Relaxed structures: Be3Zn2S5

In Be3Zn2S5, every S atom was replaced by O, Se or Te. Each began in the structure of Be3Zn2S5, and the atoms and the lattice relaxed within its symmetry.

Be3Zn2S5 (R3m), relaxed in r2SCAN+rVV10:
{"group": "R3m", "cell": {"a": 3.579, "c": 44.166}, "sites": [["Be", "3a", 0, 0, 0.1957], ["Be", "3a", 0, 0, 0.404], ["Be", "3a", 0, 0, 0.7997], ["S", "3a", 0, 0, 0.1482], ["S", "3a", 0, 0, 0.3568], ["S", "3a", 0, 0, 0.544], ["S", "3a", 0, 0, 0.7523], ["S", "3a", 0, 0, 0.9506], ["Zn", "3a", 0, 0, 0.0025], ["Zn", "3a", 0, 0, 0.5962]]}

Be3Zn2O5 (R3m), relaxed in PBEsol:
{"group": "R3m", "cell": {"a": 2.871, "c": 36.529}, "sites": [["Be", "3a", 0, 0, 0.2011], ["Be", "3a", 0, 0, 0.5933], ["Be", "3a", 0, 0, 0.8086], ["O", "3a", 0, 0, 0.0483], ["O", "3a", 0, 0, 0.245], ["O", "3a", 0, 0, 0.4608], ["O", "3a", 0, 0, 0.6368], ["O", "3a", 0, 0, 0.8527], ["Zn", "3a", 0, 0, 0.4077], ["Zn", "3a", 0, 0, 0.9958]]}

Be3Zn2O5 (R3m), relaxed in r2SCAN+rVV10:
{"group": "R3m", "cell": {"a": 2.865, "c": 36.486}, "sites": [["Be", "3a", 0, 0, 0.1913], ["Be", "3a", 0, 0, 0.4067], ["Be", "3a", 0, 0, 0.7988], ["O", "3a", 0, 0, 0.1474], ["O", "3a", 0, 0, 0.3633], ["O", "3a", 0, 0, 0.5392], ["O", "3a", 0, 0, 0.755], ["O", "3a", 0, 0, 0.9518], ["Zn", "3a", 0, 0, 0.0042], ["Zn", "3a", 0, 0, 0.5924]]}

Be3Zn2Se5 (R3m), relaxed in PBEsol:
{"group": "R3m", "cell": {"a": 3.769, "c": 46.449}, "sites": [["Be", "3a", 0, 0, 0.2001], ["Be", "3a", 0, 0, 0.5961], ["Be", "3a", 0, 0, 0.8039], ["Se", "3a", 0, 0, 0.0495], ["Se", "3a", 0, 0, 0.2479], ["Se", "3a", 0, 0, 0.4558], ["Se", "3a", 0, 0, 0.6436], ["Se", "3a", 0, 0, 0.8518], ["Zn", "3a", 0, 0, 0.4036], ["Zn", "3a", 0, 0, 0.9976]]}

Be3Zn2Se5 (R3m), relaxed in r2SCAN+rVV10:
{"group": "R3m", "cell": {"a": 3.779, "c": 46.584}, "sites": [["Be", "3a", 0, 0, 0.1961], ["Be", "3a", 0, 0, 0.4037], ["Be", "3a", 0, 0, 0.7998], ["Se", "3a", 0, 0, 0.1483], ["Se", "3a", 0, 0, 0.3562], ["Se", "3a", 0, 0, 0.5444], ["Se", "3a", 0, 0, 0.7521], ["Se", "3a", 0, 0, 0.9505], ["Zn", "3a", 0, 0, 0.0023], ["Zn", "3a", 0, 0, 0.5965]]}

Be3Zn2Te5 (R3m), relaxed in r2SCAN:
{"group": "R3m", "cell": {"a": 4.132, "c": 50.757}, "sites": [["Be", "3a", 0, 0, 0.1969], ["Be", "3a", 0, 0, 0.4031], ["Be", "3a", 0, 0, 0.7999], ["Te", "3a", 0, 0, 0.1486], ["Te", "3a", 0, 0, 0.355], ["Te", "3a", 0, 0, 0.5454], ["Te", "3a", 0, 0, 0.7517], ["Te", "3a", 0, 0, 0.9503], ["Zn", "3a", 0, 0, 0.002], ["Zn", "3a", 0, 0, 0.5972]]}

Be3Zn2Te5 (R3m), relaxed in PBEsol:
{"group": "R3m", "cell": {"a": 4.096, "c": 50.324}, "sites": [["Be", "3a", 0, 0, 0.2], ["Be", "3a", 0, 0, 0.5967], ["Be", "3a", 0, 0, 0.8032], ["Te", "3a", 0, 0, 0.0497], ["Te", "3a", 0, 0, 0.2483], ["Te", "3a", 0, 0, 0.4549], ["Te", "3a", 0, 0, 0.6448], ["Te", "3a", 0, 0, 0.8515], ["Zn", "3a", 0, 0, 0.403], ["Zn", "3a", 0, 0, 0.998]]}

Be3Zn2Te5 (R3m), relaxed in r2SCAN+rVV10:
{"group": "R3m", "cell": {"a": 4.114, "c": 50.551}, "sites": [["Be", "3a", 0, 0, 0.2001], ["Be", "3a", 0, 0, 0.5969], ["Be", "3a", 0, 0, 0.8031], ["Te", "3a", 0, 0, 0.0497], ["Te", "3a", 0, 0, 0.2484], ["Te", "3a", 0, 0, 0.4546], ["Te", "3a", 0, 0, 0.645], ["Te", "3a", 0, 0, 0.8514], ["Zn", "3a", 0, 0, 0.4028], ["Zn", "3a", 0, 0, 0.9981]]}

Be3Zn2Se5 (R3m), held on the lattice of Be3Zn2S5, relaxed in r2SCAN:
{"group": "R3m", "cell": {"a": 3.59, "c": 44.272}, "sites": [["Be", "3a", 0, 0, 0.196], ["Be", "3a", 0, 0, 0.4047], ["Be", "3a", 0, 0, 0.8002], ["Se", "3a", 0, 0, 0.148], ["Se", "3a", 0, 0, 0.3572], ["Se", "3a", 0, 0, 0.5435], ["Se", "3a", 0, 0, 0.7523], ["Se", "3a", 0, 0, 0.9506], ["Zn", "3a", 0, 0, 0.0022], ["Zn", "3a", 0, 0, 0.5954]]}

Be3Zn2Se5 (R3m), held on the lattice of Be3Zn2S5, relaxed in PBEsol:
{"group": "R3m", "cell": {"a": 3.567, "c": 44.001}, "sites": [["Be", "3a", 0, 0, 0.1997], ["Be", "3a", 0, 0, 0.595], ["Be", "3a", 0, 0, 0.8041], ["Se", "3a", 0, 0, 0.0494], ["Se", "3a", 0, 0, 0.2476], ["Se", "3a", 0, 0, 0.4569], ["Se", "3a", 0, 0, 0.6425], ["Se", "3a", 0, 0, 0.8521], ["Zn", "3a", 0, 0, 0.4049], ["Zn", "3a", 0, 0, 0.9978]]}

Be3Zn2Se5 (R3m), held on the lattice of Be3Zn2S5, relaxed in r2SCAN+rVV10:
{"group": "R3m", "cell": {"a": 3.579, "c": 44.166}, "sites": [["Be", "3a", 0, 0, 0.196], ["Be", "3a", 0, 0, 0.4047], ["Be", "3a", 0, 0, 0.8002], ["Se", "3a", 0, 0, 0.148], ["Se", "3a", 0, 0, 0.3572], ["Se", "3a", 0, 0, 0.5435], ["Se", "3a", 0, 0, 0.7523], ["Se", "3a", 0, 0, 0.9506], ["Zn", "3a", 0, 0, 0.0021], ["Zn", "3a", 0, 0, 0.5954]]}
